Relaxed structures: WO3

The crystal structure of WO3 was changed from Im-3 to P6/mmm or Pm-3m. The composition was held, and the atoms and the lattice relaxed within each structure's symmetry.

WO3 (Im-3), relaxed in PBE (ABINIT):
{"group": "Im-3", "cell": {"a": 7.645}, "sites": [["O", "24g", 0, 0.2487, 0.2513], ["W", "8c", 0.25, 0.25, 0.25]]}
